Relaxed structures: Fe6CoNi5

In Fe6CoNi5, one Co atom in 4 was replaced by Ru, Ir or Pt. All runs used one cell of 48 atoms, in which the atoms and the lattice relaxed.

Fe6CoNi5 (P4/mmm), spin-polarized, relaxed in r2SCAN:
{"group": "P4/mmm", "cell": {"a": 3.608, "c": 10.34}, "sites": [["Co", "1b", 0, 0, 0.5], ["Fe", "2f", 0, 0.5, 0], ["Fe", "4i", 0, 0.5, 0.3357], ["Ni", "1d", 0.5, 0.5, 0.5], ["Ni", "2g", 0, 0, 0.1688], ["Ni", "2h", 0.5, 0.5, 0.1689]]}

Ru substituting for Co in Fe6CoNi5 (P4/mmm), 1 in 4, spin-polarized, relaxed in PBEsol:
{"group": "I4/mmm", "cell": {"a": 7.008, "c": 21.106}, "sites": [["Co", "2b", 0, 0, 0.5], ["Co", "4c", 0, 0.5, 0], ["Fe", "16n", 0, 0.2493, 0.4169], ["Fe", "16n", 0, 0.2498, 0.2499], ["Fe", "16n", 0, 0.2534, 0.0835], ["Ni", "4e", 0, 0, 0.1662], ["Ni", "4e", 0, 0, 0.3331], ["Ni", "8g", 0, 0.5, 0.167], ["Ni", "8h", 0.2471, 0.2471, 0.5], ["Ni", "16m", 0.2499, 0.2499, 0.3334], ["Ru", "2a", 0, 0, 0]]}

Ru substituting for Co in Fe6CoNi5 (P4/mmm), 1 in 4, spin-polarized, relaxed in r2SCAN:
{"group": "I4/mmm", "cell": {"a": 7.195, "c": 20.915}, "sites": [["Co", "2b", 0, 0, 0.5], ["Co", "4c", 0, 0.5, 0], ["Fe", "16n", 0, 0.2476, 0.4171], ["Fe", "16n", 0, 0.2495, 0.2497], ["Fe", "16n", 0, 0.2561, 0.0842], ["Ni", "4e", 0, 0, 0.165], ["Ni", "4e", 0, 0, 0.3331], ["Ni", "8g", 0, 0.5, 0.1669], ["Ni", "8h", 0.248, 0.248, 0.5], ["Ni", "16m", 0.2493, 0.2493, 0.3337], ["Ru", "2a", 0, 0, 0]]}

Ir substituting for Co in Fe6CoNi5 (P4/mmm), 1 in 4, spin-polarized, relaxed in PBEsol:
{"group": "I4/mmm", "cell": {"a": 7.018, "c": 21.135}, "sites": [["Co", "2b", 0, 0, 0.5], ["Co", "4c", 0, 0.5, 0], ["Fe", "16n", 0, 0.2489, 0.4167], ["Fe", "16n", 0, 0.2498, 0.2499], ["Fe", "16n", 0, 0.2547, 0.0841], ["Ir", "2a", 0, 0, 0], ["Ni", "4e", 0, 0, 0.1666], ["Ni", "4e", 0, 0, 0.3329], ["Ni", "8g", 0, 0.5, 0.1673], ["Ni", "8h", 0.2467, 0.2467, 0.5], ["Ni", "16m", 0.2497, 0.2497, 0.3332]]}

Ir substituting for Co in Fe6CoNi5 (P4/mmm), 1 in 4, spin-polarized, relaxed in r2SCAN:
{"group": "I4/mmm", "cell": {"a": 7.206, "c": 20.899}, "sites": [["Co", "2b", 0, 0, 0.5], ["Co", "4c", 0, 0.5, 0], ["Fe", "16n", 0, 0.2481, 0.4173], ["Fe", "16n", 0, 0.2496, 0.2498], ["Fe", "16n", 0, 0.256, 0.0844], ["Ir", "2a", 0, 0, 0], ["Ni", "4e", 0, 0, 0.1658], ["Ni", "4e", 0, 0, 0.3333], ["Ni", "8g", 0, 0.5, 0.1669], ["Ni", "8h", 0.2484, 0.2484, 0.5], ["Ni", "16m", 0.2492, 0.2492, 0.3336]]}

Pt substituting for Co in Fe6CoNi5 (P4/mmm), 1 in 4, spin-polarized, relaxed in PBEsol:
{"group": "I4/mmm", "cell": {"a": 7.031, "c": 21.16}, "sites": [["Co", "2b", 0, 0, 0.5], ["Co", "4c", 0, 0.5, 0], ["Fe", "16n", 0, 0.2485, 0.4165], ["Fe", "16n", 0, 0.2496, 0.2498], ["Fe", "16n", 0, 0.2565, 0.0848], ["Ni", "4e", 0, 0, 0.1666], ["Ni", "4e", 0, 0, 0.3327], ["Ni", "8g", 0, 0.5, 0.1677], ["Ni", "8h", 0.2459, 0.2459, 0.5], ["Ni", "16m", 0.2494, 0.2494, 0.333], ["Pt", "2a", 0, 0, 0]]}

Pt substituting for Co in Fe6CoNi5 (P4/mmm), 1 in 4, spin-polarized, relaxed in r2SCAN:
{"group": "I4/mmm", "cell": {"a": 7.195, "c": 20.99}, "sites": [["Co", "2b", 0, 0, 0.5], ["Co", "4c", 0, 0.5, 0], ["Fe", "16n", 0, 0.2474, 0.4169], ["Fe", "16n", 0, 0.2495, 0.2497], ["Fe", "16n", 0, 0.2578, 0.0847], ["Ni", "4e", 0, 0, 0.1656], ["Ni", "4e", 0, 0, 0.3328], ["Ni", "8g", 0, 0.5, 0.1674], ["Ni", "8h", 0.2481, 0.2481, 0.5], ["Ni", "16m", 0.2491, 0.2491, 0.3334], ["Pt", "2a", 0, 0, 0]]}
